Relaxed structures: Pb8Se3Te5

In Pb8Se3Te5, one Te atom in 10 (site 1 of 3) was replaced by Sb or Bi. All runs used one cell of 32 atoms, in which the atoms and the lattice relaxed.

Pb8Se3Te5 (P2/m), relaxed in HSE06 (our DFT code):
{"group": "P2/m", "cell": {"a": 9.018, "b": 6.419, "c": 10.077, "beta": 116.54}, "sites": [["Pb", "1c", 0, 0, 0.5], ["Pb", "1g", 0.5, 0, 0.5], ["Pb", "2m", 0.2316, 0, 0.0021], ["Pb", "2n", 0.1189, 0.5, 0.2585], ["Pb", "2n", 0.3626, 0.5, 0.7456], ["Se", "1f", 0, 0.5, 0.5], ["Se", "2m", 0.1268, 0, 0.2579], ["Te", "1h", 0.5, 0.5, 0.5], ["Te", "2m", 0.3779, 0, 0.7581], ["Te", "2n", 0.2524, 0.5, 0.009]]}

Pb8Se3Te5 (P2/m), relaxed in LDA (CP2K):
{"group": "P2/m", "cell": {"a": 8.792, "b": 6.261, "c": 9.812, "beta": 116.56}, "sites": [["Pb", "1c", 0, 0, 0.5], ["Pb", "1g", 0.5, 0, 0.5], ["Pb", "2m", 0.2298, 0, 0.0015], ["Pb", "2n", 0.1183, 0.5, 0.2584], ["Pb", "2n", 0.3614, 0.5, 0.7449], ["Se", "1f", 0, 0.5, 0.5], ["Se", "2m", 0.1277, 0, 0.2592], ["Te", "1h", 0.5, 0.5, 0.5], ["Te", "2m", 0.3786, 0, 0.7594], ["Te", "2n", 0.2534, 0.5, 0.0104]]}

Sb substituting for Te (site 1 of 3) in Pb8Se3Te5 (P2/m), 1 in 10, relaxed in r2SCAN (our DFT code):
32
Lattice="4.5019 0 9.0703 -9.0033 6.4029 -0.0004 -9.0033 -6.4029 -0.0004" pbc="T T T"
Te -6.763 -3.201 0.118
Te -6.763 3.201 0.118
Te -13.466 0 2.203
Te -4.496 0 2.224
Pb -9.091 -3.212 2.34
Pb -4.406 -3.2 2.32
Pb -9.091 3.212 2.34
Pb -4.406 3.2 2.32
Se -9.046 0 2.413
Se -0.015 0 2.392
Pb -11.225 0 4.465
Pb -6.787 0 4.453
Pb -2.221 0 4.53
Pb 2.128 0 4.481
Te -6.741 -3.2 4.569
Se -2.239 -3.205 4.569
Te -6.741 3.2 4.569
Se -2.239 3.205 4.569
Pb -4.399 -3.204 6.732
Pb -4.399 3.204 6.732
Pb -9.101 -3.249 6.751
Se -13.481 0 6.806
Se -4.471 0 6.755
Pb -9.101 3.249 6.751
Te -9.018 0 6.91
Sb -0.015 0 6.869
Pb -2.361 0 8.941
Pb 2.37 0 8.895
Te -6.72 -3.201 9.022
Pb -11.461 0 9.039
Pb -6.576 0 9.033
Te -6.72 3.201 9.022

Sb substituting for Te (site 1 of 3) in Pb8Se3Te5 (P2/m), 1 in 10, relaxed in PBEsol (our DFT code):
32
Lattice="4.4379 0 8.9245 -8.8814 6.3208 0.0027 -8.8814 -6.3208 0.0027" pbc="T T T"
Pb -15.758 0 0.012
Pb -10.911 0 0.01
Te -6.67 -3.162 0.108
Te -6.67 3.162 0.108
Te -13.31 0 2.132
Te -4.435 0 2.147
Pb -8.973 -3.168 2.307
Pb -4.335 -3.16 2.293
Se -8.912 0 2.338
Se -0.023 0 2.318
Pb -8.973 3.168 2.307
Pb -4.335 3.16 2.293
Pb -11.093 0 4.433
Pb -6.665 0 4.446
Se -11.097 -3.154 4.477
Te -6.653 -3.159 4.474
Pb -2.193 0 4.492
Pb 2.137 0 4.479
Se -11.097 3.154 4.477
Te -6.653 3.159 4.474
Pb -4.34 -3.164 6.629
Se -13.31 0 6.631
Se -4.431 0 6.607
Pb -4.34 3.164 6.629
Pb -8.979 -3.204 6.655
Pb -8.979 3.204 6.655
Te -8.902 0 6.787
Sb -0.022 0 6.779
Te -6.639 -3.158 8.845
Pb 2.362 0 8.826
Te -6.639 3.158 8.845
Pb -2.36 0 8.868

Sb substituting for Te (site 1 of 3) in Pb8Se3Te5 (P2/m), 1 in 10, relaxed in HSE06 (our DFT code):
32
Lattice="4.4909 0 8.9826 -9.007 6.3994 0.0124 -9.007 -6.3994 0.0124" pbc="T T T"
Te -6.767 -3.198 0.12
Te -6.767 3.198 0.12
Te -13.489 0 2.21
Te -4.478 0 2.21
Pb -9.1 -3.169 2.326
Pb -4.412 -3.216 2.313
Se -0.031 0 2.345
Pb -9.1 3.169 2.326
Pb -4.412 3.216 2.313
Se -9.054 0 2.385
Te -6.761 -3.2 4.514
Se -2.253 -3.202 4.519
Pb -11.225 0 4.457
Pb -6.78 0 4.471
Pb -2.206 0 4.478
Pb 2.135 0 4.487
Te -6.761 3.2 4.514
Se -2.253 3.202 4.519
Pb -9.113 -3.242 6.707
Pb -4.42 -3.204 6.683
Se -4.504 0 6.693
Pb -9.113 3.242 6.707
Pb -4.42 3.204 6.683
Se -13.509 0 6.763
Te -9.026 0 6.845
Sb -0.022 0 6.813
Te -6.755 -3.204 8.925
Pb -2.354 0 8.855
Pb 2.382 0 8.896
Te -6.755 3.204 8.925
Pb -11.447 0 8.969
Pb -6.607 0 8.969

Sb substituting for Te (site 1 of 3) in Pb8Se3Te5 (P2/m), 1 in 10, relaxed in LDA (CP2K):
32
Lattice="4.3712 0 8.8076 -8.7422 6.231 -0.0002 -8.7422 -6.231 -0.0002" pbc="T T T"
Te -6.565 -3.117 0.117
Te -6.565 3.117 0.117
Te -13.093 0 2.115
Te -4.362 0 2.133
Pb -8.832 -3.123 2.271
Pb -4.27 -3.115 2.258
Se -8.768 0 2.318
Se -0.021 0 2.301
Pb -8.832 3.123 2.271
Pb -4.27 3.115 2.258
Se -10.918 -3.109 4.425
Te -6.543 -3.115 4.426
Pb -10.909 0 4.356
Pb -6.572 0 4.364
Pb -2.152 0 4.422
Pb 2.081 0 4.393
Se -10.918 3.109 4.425
Te -6.543 3.115 4.426
Pb -4.269 -3.117 6.537
Se -4.354 0 6.532
Pb -4.269 3.117 6.537
Pb -8.84 -3.166 6.556
Se -13.097 0 6.559
Pb -8.84 3.166 6.556
Te -8.759 0 6.706
Sb -0.016 0 6.685
Te -6.527 -3.113 8.74
Pb -2.309 0 8.721
Pb 2.312 0 8.678
Te -6.527 3.113 8.74
Pb -11.142 0 8.791
Pb -6.378 0 8.796

Bi substituting for Te (site 1 of 3) in Pb8Se3Te5 (P2/m), 1 in 10, relaxed in r2SCAN (our DFT code):
32
Lattice="4.5251 0 9.0813 -9.0366 6.4029 -0.0069 -9.0366 -6.4029 -0.0069" pbc="T T T"
Te -6.785 -3.203 0.115
Te -6.785 3.203 0.115
Te -13.499 0 2.189
Te -4.514 0 2.21
Pb -9.128 -3.206 2.334
Pb -4.433 -3.197 2.299
Pb -9.128 3.206 2.334
Pb -4.433 3.197 2.299
Se -9.077 0 2.411
Se 0.001 0 2.392
Pb -6.791 0 4.439
Pb 2.154 0 4.446
Pb -11.285 0 4.46
Pb -2.262 0 4.531
Se -11.278 -3.194 4.569
Te -6.756 -3.2 4.572
Se -11.278 3.194 4.569
Te -6.756 3.2 4.572
Pb -9.144 -3.197 6.73
Pb -4.419 -3.208 6.73
Pb -9.144 3.197 6.73
Pb -4.419 3.208 6.73
Se -13.503 0 6.809
Se -4.487 0 6.752
Te -9.036 0 6.91
Bi 0.004 0 6.896
Te -6.73 -3.199 9.032
Pb -6.585 0 9.044
Pb -2.418 0 8.989
Pb 2.439 0 8.95
Te -6.73 3.199 9.032
Pb -11.514 0 9.051

Bi substituting for Te (site 1 of 3) in Pb8Se3Te5 (P2/m), 1 in 10, relaxed in PBEsol (our DFT code):
32
Lattice="4.45 0 8.9233 -8.906 6.3304 0.0029 -8.906 -6.3304 0.0029" pbc="T T T"
Pb -15.794 0 0.021
Pb -10.939 0 0.019
Te -6.695 -3.168 0.102
Te -6.695 3.168 0.102
Te -13.343 0 2.126
Te -4.45 0 2.13
Pb -9.001 -3.172 2.307
Pb -4.352 -3.163 2.281
Se -8.946 0 2.342
Se -0.011 0 2.323
Pb -9.001 3.172 2.307
Pb -4.352 3.163 2.281
Pb -11.134 0 4.436
Pb -6.663 0 4.449
Se -11.135 -3.156 4.469
Te -6.672 -3.163 4.466
Pb -2.225 0 4.478
Pb 2.183 0 4.478
Se -11.135 3.156 4.469
Te -6.672 3.163 4.466
Pb -9.008 -3.168 6.644
Pb -4.355 -3.166 6.623
Se -13.336 0 6.63
Se -4.453 0 6.601
Pb -9.008 3.168 6.644
Pb -4.355 3.166 6.623
Te -8.925 0 6.781
Bi -0.019 0 6.807
Te -6.659 -3.163 8.838
Te -6.659 3.163 8.838
Pb -2.423 0 8.91
Pb 2.438 0 8.871

Bi substituting for Te (site 1 of 3) in Pb8Se3Te5 (P2/m), 1 in 10, relaxed in HSE06 (our DFT code):
32
Lattice="4.5045 0 8.9848 -9.0305 6.4078 0.0107 -9.0305 -6.4078 0.0107" pbc="T T T"
Te -6.788 -3.205 0.113
Te -6.788 3.205 0.113
Te -13.522 0 2.198
Te -4.483 0 2.194
Pb -9.126 -3.171 2.326
Pb -4.426 -3.218 2.301
Se -0.028 0 2.343
Pb -9.126 3.171 2.326
Pb -4.426 3.218 2.301
Se -9.08 0 2.375
Se -11.294 -3.196 4.524
Te -6.776 -3.202 4.509
Pb -11.27 0 4.458
Pb -6.776 0 4.469
Pb -2.242 0 4.474
Pb 2.183 0 4.489
Se -11.294 3.196 4.524
Te -6.776 3.202 4.509
Pb -9.14 -3.207 6.697
Pb -4.432 -3.21 6.678
Se -13.527 0 6.749
Se -4.525 0 6.685
Pb -9.14 3.207 6.697
Pb -4.432 3.21 6.678
Te -9.048 0 6.837
Bi -0.017 0 6.843
Te -6.768 -3.207 8.922
Pb -2.423 0 8.901
Te -6.768 3.207 8.922
Pb -11.478 0 8.981
Pb -6.618 0 8.979
Pb 2.459 0 8.953

Bi substituting for Te (site 1 of 3) in Pb8Se3Te5 (P2/m), 1 in 10, relaxed in LDA (CP2K):
32
Lattice="4.3805 0 8.8056 -8.7629 6.2388 0.0009 -8.7629 -6.2388 0.0009" pbc="T T T"
Pb -10.765 0 0.001
Te -6.587 -3.123 0.111
Te -6.587 3.123 0.111
Te -13.121 0 2.108
Te -4.376 0 2.12
Pb -8.856 -3.125 2.272
Pb -4.282 -3.117 2.252
Se -8.797 0 2.318
Se -0.014 0 2.299
Pb -8.856 3.125 2.272
Pb -4.282 3.117 2.252
Se -10.953 -3.109 4.418
Te -6.56 -3.117 4.418
Pb -10.945 0 4.362
Pb -6.569 0 4.372
Pb -2.18 0 4.413
Pb 2.124 0 4.39
Se -10.953 3.109 4.418
Te -6.56 3.117 4.418
Pb -8.866 -3.134 6.549
Pb -4.283 -3.121 6.533
Se -4.374 0 6.525
Pb -8.866 3.134 6.549
Pb -4.283 3.121 6.533
Se -13.119 0 6.553
Te -8.779 0 6.699
Bi -0.015 0 6.707
Te -6.546 -3.116 8.732
Pb 2.38 0 8.722
Te -6.546 3.116 8.732
Pb -11.165 0 8.799
Pb -2.366 0 8.764
